Relaxed structures: Co2FeAl

In Co2FeAl, one Al atom in 8 was replaced by Cu or As. All runs used one cell of 32 atoms, in which the atoms and the lattice relaxed.

Cu substituting for Al in Co2FeAl (Fm-3m), 1 in 8, spin-polarized, relaxed in PBEsol:
{"group": "Fm-3m", "cell": {"a": 11.226}, "sites": [["Al", "4a", 0, 0, 0], ["Al", "24d", 0, 0.25, 0.25], ["Co", "32f", 0.1246, 0.1246, 0.1246], ["Co", "32f", 0.1257, 0.1257, 0.3743], ["Cu", "4b", 0, 0, 0.5], ["Fe", "8c", 0.25, 0.25, 0.25], ["Fe", "24e", 0, 0, 0.2527]]}

As substituting for Al in Co2FeAl (Fm-3m), 1 in 8, spin-polarized, relaxed in PBEsol:
{"group": "Fm-3m", "cell": {"a": 11.269}, "sites": [["Al", "4a", 0, 0, 0], ["Al", "24d", 0, 0.25, 0.25], ["As", "4b", 0, 0, 0.5], ["Co", "32f", 0.1235, 0.1235, 0.3765], ["Co", "32f", 0.1255, 0.1255, 0.1255], ["Fe", "8c", 0.25, 0.25, 0.25], ["Fe", "24e", 0, 0, 0.2467]]}
